Relaxed structures: CdZnSn2Sb4

A uniaxial stress strained CdZnSn2Sb4 along [100]. Positive strain is tensile. The atoms and the rest of the lattice relaxed, so that the only stress is the imposed one.

CdZnSn2Sb4 (I-4), -1% uniaxial strain along [100], relaxed in PBE (VASP):
{"group": "C2", "cell": {"a": 9.17, "b": 13.055, "c": 6.44, "beta": 134.61}, "sites": [["Cd", "2a", 0, 0.0002, 0], ["Sb", "4c", 0.2362, 0.1293, 0.4968], ["Sb", "4c", 0.2393, 0.3707, 0.9738], ["Sn", "2a", 0, 0.4999, 0], ["Sn", "2b", 0, 0.7503, 0.5], ["Zn", "2b", 0, 0.2497, 0.5]]}

CdZnSn2Sb4 (I-4), -2% uniaxial strain along [100], relaxed in PBE (VASP):
{"group": "C2", "cell": {"a": 9.141, "b": 13.101, "c": 6.375, "beta": 134.21}, "sites": [["Cd", "2a", 0, 0.0003, 0], ["Sb", "4c", 0.2367, 0.1293, 0.4973], ["Sb", "4c", 0.2391, 0.3707, 0.9726], ["Sn", "2a", 0, 0.4998, 0], ["Sn", "2b", 0, 0.7506, 0.5], ["Zn", "2b", 0, 0.2494, 0.5]]}

CdZnSn2Sb4 (I-4), -3% uniaxial strain along [100], relaxed in PBE (VASP):
{"group": "C2", "cell": {"a": 9.113, "b": 13.149, "c": 6.31, "beta": 133.81}, "sites": [["Cd", "2a", 0, 0.0005, 0], ["Sb", "4c", 0.2373, 0.1293, 0.4978], ["Sb", "4c", 0.239, 0.3707, 0.9713], ["Sn", "2a", 0, 0.4997, 0], ["Sn", "2b", 0, 0.7508, 0.5], ["Zn", "2b", 0, 0.249, 0.5]]}

CdZnSn2Sb4 (I-4), -3% uniaxial strain along [100], other dimensions held, relaxed in PBE (VASP):
{"group": "C2", "cell": {"a": 9.063, "b": 13.008, "c": 6.31, "beta": 134.13}, "sites": [["Cd", "2a", 0, 0.0004, 0], ["Sb", "4c", 0.2363, 0.1293, 0.497], ["Sb", "4c", 0.239, 0.3707, 0.9714], ["Sn", "2a", 0, 0.4997, 0], ["Sn", "2b", 0, 0.7507, 0.5], ["Zn", "2b", 0, 0.2492, 0.5]]}
